Crystal record: Sc2Ru3Ni (R-3m)

The starting structure is a calculated one from the Alexandria database (agm005840973).

r2SCAN: meta-GGA DFT (our DFT code), gave the structure
PBEsol: plane-wave DFT (our DFT code), relaxed for itself

Computing times, on virtual CPUs of a shared AMD EPYC server
Method | k-points | One run
r2SCAN (our DFT code) | 9×9×9 | 28 s on 1 CPU
PBEsol (our DFT code) | 9×9×9 | 29 s on 1 CPU
LAK (VASP) | 9×9×9 | not given
HSE06 (our DFT code) | 7×7×7 | 44 s on 4 CPUs
M06-SX (VASP) | 8×8×8 | not given
One run is the wall time to compute the 6-atom cell from scratch, at fixed geometry with those k-points, plus any analysis of its bands, orbitals and charges, which differs between methods. M06-SX (VASP) takes its exact exchange from every second k-point along each axis.

The properties listed below are for a state with no moment on Ni. The plasma energy is the unscreened one, from the bands' slopes on the Fermi surface, which was sampled on a fine grid of its own, and not on the k-mesh. It is not the plasmon's energy, which is shifted by transitions between bands. Among metals that have been measured, Drude fits to optical data mostly come within 10% of such values for simple and noble metals. They are up to about 40% lower for transition metals and their compounds, and lower still for strongly correlated ones. The mean over directions is a root mean square, and can be far from the value in any one direction: here the values in the basal plane and along c differ by a factor of up to 2.5. The resistivity is only the part that phonons cause in a perfect, ordered crystal, by the Boltzmann equation with harmonic phonons and no thermal expansion. In tests, half of 74 compounds measured 1.1 to 2 times r2SCAN's value, or 1.2 to 2.1 times PBEsol's, in part from their defects. A quarter measured more, carbides often several times as much, and a few about a third less than was computed. The mean over directions is the inverse of the mean conductivity, and is near a polycrystal's value.

The crystal is trigonal (R-3m). Its primitive cell in POSCAR format:
Sc2Ru3Ni
1.0
2.5421 1.4677 4.1446
-2.5421 1.4677 4.1446
0 -2.9353 4.1446
Sc Ni Ru
2 1 3
Direct
0.3769 0.3769 0.3769
0.6231 0.6231 0.6231
0 0 0
0 0 0.5
0.5 0 0
0 0.5 0

Property | Method and value
Formation energy (eV/atom) | r2SCAN gives −0.439, PBEsol gives −0.398
Volume per atom (Å³) | r2SCAN gives 15.46, PBEsol gives 15.19
Resistivity from phonons at 300 K (mean over directions), in μΩ cm | r2SCAN gives 36.8, PBEsol gives 34.9
Drude plasma energy (mean over directions), in eV | r2SCAN gives 3.50, PBEsol gives 3.50

It has no band gap in r2SCAN, and the states at the Fermi level are mainly Ru d. It has none in HSE06 or M06-SX either.

At 0 K, r2SCAN finds no imaginary vibration in a supercell of 48 atoms.